Relaxed structures: CoAgZn2

Biaxial strain was applied to CoAgZn2 in the (001) plane. Positive strain is tensile. Indices refer to the conventional cell of the ordered crystal (P4/mmm). The atoms and the rest of the lattice relaxed, so that the only stress is the imposed one.

CoAgZn2 (P4/mmm), relaxed in PBE (VASP):
{"group": "P4/mmm", "cell": {"a": 2.864, "c": 6.815}, "sites": [["Ag", "1a", 0, 0, 0], ["Co", "1b", 0, 0, 0.5], ["Zn", "2h", 0.5, 0.5, 0.2865]]}

CoAgZn2 (P4/mmm), -1% biaxial strain in the (001) plane, relaxed in PBE (VASP):
{"group": "P4/mmm", "cell": {"a": 2.836, "c": 6.942}, "sites": [["Ag", "1a", 0, 0, 0], ["Co", "1b", 0, 0, 0.5], ["Zn", "2h", 0.5, 0.5, 0.2861]]}

CoAgZn2 (P4/mmm), -0.5% biaxial strain in the (001) plane, relaxed in PBE (VASP):
{"group": "P4/mmm", "cell": {"a": 2.85, "c": 6.876}, "sites": [["Ag", "1a", 0, 0, 0], ["Co", "1b", 0, 0, 0.5], ["Zn", "2h", 0.5, 0.5, 0.2863]]}

CoAgZn2 (P4/mmm), +0.5% biaxial strain in the (001) plane, relaxed in PBE (VASP):
{"group": "P4/mmm", "cell": {"a": 2.879, "c": 6.748}, "sites": [["Ag", "1a", 0, 0, 0], ["Co", "1b", 0, 0, 0.5], ["Zn", "2h", 0.5, 0.5, 0.2866]]}

CoAgZn2 (P4/mmm), +1% biaxial strain in the (001) plane, relaxed in PBE (VASP) (doubtful):
{"group": "P4/mmm", "cell": {"a": 2.893, "c": 6.687}, "sites": [["Ag", "1a", 0, 0, 0], ["Co", "1b", 0, 0, 0.5], ["Zn", "2h", 0.5, 0.5, 0.2867]]}

CoAgZn2 (P4/mmm), +1% biaxial strain in the (001) plane, other dimensions held, relaxed in PBE (VASP):
{"group": "P4/mmm", "cell": {"a": 2.893, "c": 6.812}, "sites": [["Ag", "1a", 0, 0, 0], ["Co", "1b", 0, 0, 0.5], ["Zn", "2h", 0.5, 0.5, 0.2877]]}
